Relaxed structures: Cu2PtNiAl4

The Cu and Pt atoms of Cu2PtNiAl4 were arranged in different patterns on the sites that they share. All patterns used one cell of 16 atoms with 6 of these sites, and the atoms and the lattice relaxed.

Cu2PtNiAl4 (P4/mmm), relaxed in r2SCAN:
{"group": "P4/mmm", "cell": {"a": 5.879, "c": 3.001}, "sites": [["Al", "4j", 0.2405, 0.2405, 0], ["Cu", "2e", 0, 0.5, 0.5], ["Ni", "1b", 0, 0, 0.5], ["Pt", "1d", 0.5, 0.5, 0.5]]}

Cu2PtNiAl4 (P4/mmm), relaxed in r2SCAN+rVV10:
{"group": "P4/mmm", "cell": {"a": 5.87, "c": 2.988}, "sites": [["Al", "4j", 0.2404, 0.2404, 0], ["Cu", "2e", 0, 0.5, 0.5], ["Ni", "1b", 0, 0, 0.5], ["Pt", "1d", 0.5, 0.5, 0.5]]}

Cu2PtNiAl4 (Imma), relaxed in PBEsol:
{"group": "Imma", "cell": {"a": 5.996, "b": 8.316, "c": 8.328}, "sites": [["Al", "8g", 0.25, 0.0062, 0.75], ["Al", "8i", 0.2421, 0.25, 0.5059], ["Cu", "4b", 0, 0, 0.5], ["Cu", "4e", 0, 0.25, 0.2513], ["Ni", "4e", 0, 0.25, 0.7484], ["Pt", "4a", 0, 0, 0]]}

Cu2PtNiAl4 (Imma), relaxed in r2SCAN+rVV10:
{"group": "Imma", "cell": {"a": 5.984, "b": 8.308, "c": 8.322}, "sites": [["Al", "8g", 0.25, 0.0061, 0.75], ["Al", "8i", 0.2419, 0.25, 0.9941], ["Cu", "4a", 0, 0, 0], ["Cu", "4e", 0, 0.25, 0.2484], ["Ni", "4e", 0, 0.25, 0.7516], ["Pt", "4b", 0, 0, 0.5]]}

Cu2PtNiAl4 (Fmm2), relaxed in PBEsol:
{"group": "Fmm2", "cell": {"a": 5.911, "b": 11.827, "c": 11.839}, "sites": [["Al", "16e", 0.2444, 0.1294, 0.8777], ["Al", "16e", 0.2485, 0.1314, 0.1223], ["Cu", "4a", 0, 0, 0.7504], ["Cu", "4a", 0, 0, 0.9993], ["Cu", "8c", 0, 0.2494, 0.7514], ["Ni", "8c", 0, 0.2499, 0.4985], ["Pt", "4a", 0, 0, 0.2472], ["Pt", "4a", 0, 0, 0.5034]]}

Cu2PtNiAl4 (Fmm2), relaxed in r2SCAN+rVV10:
{"group": "Fmm2", "cell": {"a": 5.901, "b": 11.825, "c": 11.819}, "sites": [["Al", "16e", 0.2446, 0.1296, 0.6223], ["Al", "16e", 0.2485, 0.1314, 0.3777], ["Cu", "4a", 0, 0, 0.5011], ["Cu", "4a", 0, 0, 0.7491], ["Cu", "8c", 0, 0.2492, 0.7488], ["Ni", "8c", 0, 0.25, 0.5012], ["Pt", "4a", 0, 0, 0.253], ["Pt", "4a", 0, 0, 0.9965]]}

Cu2PtNiAl4 (Pmmm), relaxed in r2SCAN:
{"group": "Pmmm", "cell": {"a": 2.996, "b": 5.861, "c": 5.929}, "sites": [["Al", "4u", 0, 0.2482, 0.2388], ["Cu", "1f", 0.5, 0.5, 0], ["Cu", "1h", 0.5, 0.5, 0.5], ["Ni", "1b", 0.5, 0, 0], ["Pt", "1d", 0.5, 0, 0.5]]}

Cu2PtNiAl4 (Pmmm), relaxed in PBEsol:
{"group": "Pmmm", "cell": {"a": 2.993, "b": 5.849, "c": 5.928}, "sites": [["Al", "4u", 0, 0.2484, 0.2388], ["Cu", "1f", 0.5, 0.5, 0], ["Cu", "1h", 0.5, 0.5, 0.5], ["Ni", "1b", 0.5, 0, 0], ["Pt", "1d", 0.5, 0, 0.5]]}

Cu2PtNiAl4 (Pmmm), relaxed in r2SCAN+rVV10:
{"group": "Pmmm", "cell": {"a": 2.988, "b": 5.848, "c": 5.916}, "sites": [["Al", "4u", 0, 0.2485, 0.2387], ["Cu", "1f", 0.5, 0.5, 0], ["Cu", "1h", 0.5, 0.5, 0.5], ["Ni", "1b", 0.5, 0, 0], ["Pt", "1d", 0.5, 0, 0.5]]}
